Relaxed structures: CoCr2SSe3

One point defect at a time was put into CoCr2SSe3: Se vacancy (site 2 of 3); Se vacancy (site 3 of 3). The perfect cell has 28 atoms. Its lattice was held, and the atoms relaxed.

CoCr2SSe3 (P1), spin-polarized, relaxed in PBEsol:
28
Lattice="3.231 -1.7207 5.4212 -6.1578 -5.1436 -0.1177 2.8257 -6.7347 -5.1879" pbc="T T T"
Cr -0.945 -8.404 -3.539
Se -3.294 -8.553 -2.949
Se 2.839 -6.809 -2.803
S -0.22 -10.12 -2.16
S -0.195 -6.72 -2.189
Cr -2.381 -10.276 -1.5
Cr -2.356 -6.876 -1.529
Cr 3.751 -8.532 -1.353
Se -4.464 -6.829 -0.139
Se 1.643 -8.485 0.036
Co -0.036 -6.8 0.049
Se 1.668 -5.086 0.007
Co -0.011 -3.4 0.02
Se 1.618 -11.885 0.065
Co -0.061 -10.2 0.078
Se -1.756 -8.52 0.246
Se -1.731 -5.121 0.218
Se -1.706 -1.721 0.189
Se 4.376 -6.777 0.393
Cr -3.796 -5.069 1.677
Cr 2.336 -3.325 1.824
Cr 2.311 -6.725 1.853
Se -0.038 -6.874 2.443
Se -0.012 -3.474 2.414
S -3.071 -6.785 3.057
S 3.061 -5.041 3.203
Cr 0.9 -5.197 3.863
Co -2.912 -6.865 5.295

A neutral Se vacancy (site 2 of 3) in CoCr2SSe3 (P1), 28-atom cell, spin-polarized, relaxed in PBEsol (doubtful):
27
Lattice="3.231 -1.7207 5.4212 -6.1578 -5.1436 -0.1177 2.8257 -6.7347 -5.1879" pbc="T T T"
Cr -1.037 -8.498 -3.449
Se -3.375 -8.511 -2.979
Se 2.743 -6.785 -2.706
S -0.205 -10.185 -2.158
S -0.211 -6.796 -2.132
Cr -2.344 -6.883 -1.645
Cr -2.359 -10.122 -1.54
Cr 3.801 -8.603 -1.431
Se -4.288 -6.737 -0.074
Co 0.117 -6.896 0.035
Se 1.644 -5.06 0
Co 0.167 -3.219 -0.022
Se 1.722 -11.962 0.107
Co -0.051 -10.196 0.062
Se 1.741 -8.556 0.092
Se -1.774 -8.429 0.228
Se -1.735 -1.758 0.166
Se 4.31 -6.78 0.323
Cr -4.003 -5.086 1.792
Cr 2.253 -3.434 1.879
Cr 2.263 -6.81 1.951
Se -0.095 -3.446 2.314
Se -0.054 -6.796 2.46
S -3.073 -6.835 3.026
S 3.071 -5.069 3.24
Cr 0.925 -4.998 3.742
Co -2.907 -6.897 5.271

A neutral Se vacancy (site 3 of 3) in CoCr2SSe3 (P1), 28-atom cell, spin-polarized, relaxed in PBEsol (doubtful):
27
Lattice="3.231 -1.7207 5.4212 -6.1578 -5.1436 -0.1177 2.8257 -6.7347 -5.1879" pbc="T T T"
Cr -0.949 -8.378 -3.551
Se -3.301 -8.613 -2.977
S -0.265 -10.134 -2.173
S -0.203 -6.709 -2.176
Cr -2.378 -6.925 -1.523
Cr -2.39 -10.211 -1.407
Cr 3.853 -8.693 -1.263
Se -4.481 -6.837 -0.114
Se 1.644 -11.863 0.034
Se 1.639 -8.48 0.03
Se 1.627 -5.097 0.003
Co -0.008 -3.418 -0.004
Co -0.075 -10.211 0.055
Co -0.068 -6.784 0.096
Se -1.781 -5.088 0.159
Se -1.778 -8.51 0.312
Se 4.377 -6.832 0.346
Se -1.571 -1.646 0.317
Cr -3.873 -5.081 1.634
Cr 2.313 -6.691 1.851
Cr 2.255 -3.482 1.883
Se -0.076 -3.424 2.428
Se -0.009 -6.807 2.499
S -3.104 -6.825 2.952
S 3.127 -5.065 3.217
Cr 0.984 -5.024 3.826
Co -2.833 -6.833 5.12
